Relaxed structures: TiO2

In TiO2, one Ti atom in 16 was replaced by Ag or Er. All runs used one cell of 48 atoms, in which the atoms and the lattice relaxed.

Ag substituting for Ti in TiO2 (P42/mnm), 1 in 16, spin-polarized, relaxed in PBE:
{"group": "Fmmm", "cell": {"a": 11.884, "b": 13.194, "c": 13.203}, "sites": [["Ag", "4b", 0, 0, 0.5], ["O", "8i", 0, 0, 0.1503], ["O", "8i", 0, 0, 0.3388], ["O", "16j", 0.25, 0.25, 0.0971], ["O", "16m", 0, 0.2493, 0.4031], ["O", "16n", 0.2488, 0, 0.3473], ["O", "16o", 0.1243, 0.0973, 0], ["O", "16o", 0.1322, 0.1003, 0.5], ["O", "32p", 0.1251, 0.1531, 0.2487], ["Ti", "4a", 0, 0, 0], ["Ti", "8c", 0, 0.25, 0.25], ["Ti", "8f", 0.25, 0.25, 0.25], ["Ti", "8g", 0.2479, 0, 0.5], ["Ti", "16n", 0.1257, 0, 0.2481], ["Ti", "16o", 0.1245, 0.2452, 0]]}
